Relaxed structures: TaWS2Se2

Biaxial strain was applied to TaWS2Se2 in the (0001) plane. Positive strain is tensile. The atoms and the rest of the lattice relaxed, so that the only stress is the imposed one.

TaWS2Se2 (P3m1), relaxed in r2SCAN+D3(BJ) (VASP):
{"group": "P3m1", "cell": {"a": 3.307, "c": 25.313}, "sites": [["S", "1b", "1/3", "2/3", 0.8156], ["S", "1b", "1/3", "2/3", 0.9355], ["S", "1c", "2/3", "1/3", 0.1849], ["S", "1c", "2/3", "1/3", 0.5634], ["Se", "1b", "1/3", "2/3", 0.3072], ["Se", "1b", "1/3", "2/3", 0.4422], ["Se", "1c", "2/3", "1/3", 0.0595], ["Se", "1c", "2/3", "1/3", 0.6921], ["Ta", "1b", "1/3", "2/3", 0.6238], ["Ta", "1c", "2/3", "1/3", 0.3747], ["W", "1b", "1/3", "2/3", 0.1256], ["W", "1c", "2/3", "1/3", 0.8756]]}

TaWS2Se2 (P3m1), -0.5% biaxial strain in the (0001) plane, relaxed in r2SCAN+D3(BJ) (VASP):
{"group": "P3m1", "cell": {"a": 3.29, "c": 25.357}, "sites": [["S", "1b", "1/3", "2/3", 0.8155], ["S", "1b", "1/3", "2/3", 0.9356], ["S", "1c", "2/3", "1/3", 0.185], ["S", "1c", "2/3", "1/3", 0.5633], ["Se", "1b", "1/3", "2/3", 0.307], ["Se", "1b", "1/3", "2/3", 0.4422], ["Se", "1c", "2/3", "1/3", 0.0594], ["Se", "1c", "2/3", "1/3", 0.6923], ["Ta", "1b", "1/3", "2/3", 0.6238], ["Ta", "1c", "2/3", "1/3", 0.3746], ["W", "1b", "1/3", "2/3", 0.1256], ["W", "1c", "2/3", "1/3", 0.8756]]}

TaWS2Se2 (P3m1), -0.5% biaxial strain in the (0001) plane, relaxed in PBE+D3(BJ) (VASP):
{"group": "P3m1", "cell": {"a": 3.27, "c": 24.833}, "sites": [["S", "1b", "1/3", "2/3", 0.8137], ["S", "1b", "1/3", "2/3", 0.9374], ["S", "1c", "2/3", "1/3", 0.1869], ["S", "1c", "2/3", "1/3", 0.5613], ["Se", "1b", "1/3", "2/3", 0.3047], ["Se", "1b", "1/3", "2/3", 0.4447], ["Se", "1c", "2/3", "1/3", 0.0571], ["Se", "1c", "2/3", "1/3", 0.6945], ["Ta", "1b", "1/3", "2/3", 0.6238], ["Ta", "1c", "2/3", "1/3", 0.3747], ["W", "1b", "1/3", "2/3", 0.1257], ["W", "1c", "2/3", "1/3", 0.8756]]}

TaWS2Se2 (P3m1), +0.5% biaxial strain in the (0001) plane, relaxed in r2SCAN+D3(BJ) (VASP):
{"group": "P3m1", "cell": {"a": 3.324, "c": 25.28}, "sites": [["S", "1b", "1/3", "2/3", 0.8158], ["S", "1b", "1/3", "2/3", 0.9354], ["S", "1c", "2/3", "1/3", 0.1847], ["S", "1c", "2/3", "1/3", 0.5636], ["Se", "1b", "1/3", "2/3", 0.3072], ["Se", "1b", "1/3", "2/3", 0.442], ["Se", "1c", "2/3", "1/3", 0.0595], ["Se", "1c", "2/3", "1/3", 0.6921], ["Ta", "1b", "1/3", "2/3", 0.6239], ["Ta", "1c", "2/3", "1/3", 0.3746], ["W", "1b", "1/3", "2/3", 0.1255], ["W", "1c", "2/3", "1/3", 0.8756]]}

TaWS2Se2 (P3m1), +0.5% biaxial strain in the (0001) plane, relaxed in PBE+D3(BJ) (VASP):
{"group": "P3m1", "cell": {"a": 3.302, "c": 24.763}, "sites": [["S", "1b", "1/3", "2/3", 0.814], ["S", "1b", "1/3", "2/3", 0.9372], ["S", "1c", "2/3", "1/3", 0.1865], ["S", "1c", "2/3", "1/3", 0.5616], ["Se", "1b", "1/3", "2/3", 0.305], ["Se", "1b", "1/3", "2/3", 0.4445], ["Se", "1c", "2/3", "1/3", 0.0573], ["Se", "1c", "2/3", "1/3", 0.6942], ["Ta", "1b", "1/3", "2/3", 0.6237], ["Ta", "1c", "2/3", "1/3", 0.3748], ["W", "1b", "1/3", "2/3", 0.1256], ["W", "1c", "2/3", "1/3", 0.8756]]}

TaWS2Se2 (P3m1), +1% biaxial strain in the (0001) plane, relaxed in r2SCAN+D3(BJ) (VASP):
{"group": "P3m1", "cell": {"a": 3.34, "c": 25.242}, "sites": [["S", "1b", "1/3", "2/3", 0.8159], ["S", "1b", "1/3", "2/3", 0.9354], ["S", "1c", "2/3", "1/3", 0.1845], ["S", "1c", "2/3", "1/3", 0.5638], ["Se", "1b", "1/3", "2/3", 0.3074], ["Se", "1b", "1/3", "2/3", 0.4419], ["Se", "1c", "2/3", "1/3", 0.0596], ["Se", "1c", "2/3", "1/3", 0.692], ["Ta", "1b", "1/3", "2/3", 0.6239], ["Ta", "1c", "2/3", "1/3", 0.3746], ["W", "1b", "1/3", "2/3", 0.1255], ["W", "1c", "2/3", "1/3", 0.8757]]}

TaWS2Se2 (P3m1), +1% biaxial strain in the (0001) plane, relaxed in PBE+D3(BJ) (VASP):
{"group": "P3m1", "cell": {"a": 3.319, "c": 24.731}, "sites": [["S", "1b", "1/3", "2/3", 0.8142], ["S", "1b", "1/3", "2/3", 0.9371], ["S", "1c", "2/3", "1/3", 0.1863], ["S", "1c", "2/3", "1/3", 0.5617], ["Se", "1b", "1/3", "2/3", 0.3052], ["Se", "1b", "1/3", "2/3", 0.4444], ["Se", "1c", "2/3", "1/3", 0.0574], ["Se", "1c", "2/3", "1/3", 0.6941], ["Ta", "1b", "1/3", "2/3", 0.6237], ["Ta", "1c", "2/3", "1/3", 0.3748], ["W", "1b", "1/3", "2/3", 0.1255], ["W", "1c", "2/3", "1/3", 0.8757]]}

TaWS2Se2 (P3m1), +1% biaxial strain in the (0001) plane, other dimensions held, relaxed in r2SCAN+D3(BJ) (VASP):
{"group": "P3m1", "cell": {"a": 3.34, "c": 25.322}, "sites": [["S", "1b", "1/3", "2/3", 0.816], ["S", "1b", "1/3", "2/3", 0.9351], ["S", "1c", "2/3", "1/3", 0.1844], ["S", "1c", "2/3", "1/3", 0.5639], ["Se", "1b", "1/3", "2/3", 0.3076], ["Se", "1b", "1/3", "2/3", 0.4417], ["Se", "1c", "2/3", "1/3", 0.0598], ["Se", "1c", "2/3", "1/3", 0.6917], ["Ta", "1b", "1/3", "2/3", 0.6238], ["Ta", "1c", "2/3", "1/3", 0.3747], ["W", "1b", "1/3", "2/3", 0.1255], ["W", "1c", "2/3", "1/3", 0.8756]]}

TaWS2Se2 (P3m1), +1% biaxial strain in the (0001) plane, other dimensions held, relaxed in PBE+D3(BJ) (VASP):
{"group": "P3m1", "cell": {"a": 3.319, "c": 24.797}, "sites": [["S", "1b", "1/3", "2/3", 0.8143], ["S", "1b", "1/3", "2/3", 0.9369], ["S", "1c", "2/3", "1/3", 0.1862], ["S", "1c", "2/3", "1/3", 0.5619], ["Se", "1b", "1/3", "2/3", 0.3054], ["Se", "1b", "1/3", "2/3", 0.4442], ["Se", "1c", "2/3", "1/3", 0.0576], ["Se", "1c", "2/3", "1/3", 0.6939], ["Ta", "1b", "1/3", "2/3", 0.6237], ["Ta", "1c", "2/3", "1/3", 0.3748], ["W", "1b", "1/3", "2/3", 0.1256], ["W", "1c", "2/3", "1/3", 0.8756]]}
